Crystal record: Nb2WSi3C6 (P3m1)

Nb2WSi3C6 was derived from Hf2WSi3C6 (P3m1; itself made from SiC by substitution) by replacing Hf by Nb.

Structure relaxed by r2SCAN in the program VASP. Also run on that structure: the hybrid HSE06 (VASP). Relaxed separately: PBEsol (Quantum ESPRESSO) and the machine-learned potential PET-OMat-S.

Computing times, on virtual CPUs of a shared AMD EPYC server
Method | k-points | One run
r2SCAN (VASP) | 12×12×2 | not given
r2SCAN (GPAW) | 12×12×2 | 4 min on 8 CPUs
PBEsol (Quantum ESPRESSO) | 12×12×2 | not given
TASK (VASP) | 12×12×2 | not given
SCAN (VASP) | 12×12×2 | not given
HSE06 (VASP) | 12×12×2 | not given
PET-OMat-S | n/a | under 1 s on 1 CPU
One run is the wall time to compute the 12-atom cell from scratch, at fixed geometry with those k-points, plus any analysis of its bands, orbitals and charges, which differs between methods. HSE06 (VASP) takes its exact exchange from every second k-point along each axis.

The formation energy's elemental references include diamond-cubic C. HSE06 tends to make a metal's bands too wide and its moments too large, so a GGA is often nearer to measurement. The density of states is a broadened average over interpolated bands, and can be 20% or more from the value at the Fermi level itself.

Trigonal, P3m1 (No. 156), with a = 3.190 Å, c = 16.429 Å
C 1a (0, 0, 0.8925), 1a (0, 0, 0.3780), 1b (1/3, 2/3, 0.7175), 1c (2/3, 1/3, 0.1956), 1c (2/3, 1/3, 0.5253), 1b (1/3, 2/3, 0.0438)
Si 1b (1/3, 2/3, 0.1612), 1a (0, 0, 0.4989), 1a (0, 0, 0.0079)
Nb 1c (2/3, 1/3, 0.3272), 1c (2/3, 1/3, 0.6615)
W 1b (1/3, 2/3, 0.8369)

At 0 K, PET-OMat-S finds no imaginary vibration in a supercell of 48 atoms. In r2SCAN it is unstable against its elements.

Property | r2SCAN | HSE06 | PBEsol | PET-OMat-S
Formation energy (eV/atom) | 0.046 | n/a | 0.137 | 0.148
Volume per atom (Å³) | 12.06 | n/a | 11.93 | 12.21
Bulk modulus (GPa) | n/a | n/a | n/a | 195
Density of states within 0.4 eV of E_F (states/eV per atom) | 0.37 | 0.28 | 0.39 | n/a

It has no band gap in r2SCAN, and the states at the Fermi level are mainly Nb d and W d. It has none in HSE06 either.